Relaxed structures: CrO2

Films of CrO2 with (100) faces were cut to different thicknesses. Each has the bulk's composition, and bare surfaces. The in-plane lattice was held at the bulk's, and all atoms relaxed.

The (100) surface of CrO2 (P42/mnm), 8.8 Å film, spin-polarized, relaxed in PBEsol (Quantum ESPRESSO):
12
Lattice="4.3874 0 0 0 2.8898 0 0 0 21.3246" pbc="T T F"
O 0.669 0 6.469
Cr 0.145 1.445 7.401
O 3.426 0 8.1
O 1.313 1.445 8.719
Cr 2.265 0 9.563
O 3.15 1.445 10.367
O 0.957 0 10.957
Cr 0.071 1.445 11.761
O 3.507 0 12.606
O 1.232 1.445 13.225
Cr 2.339 0 13.923
O 2.863 1.445 14.856
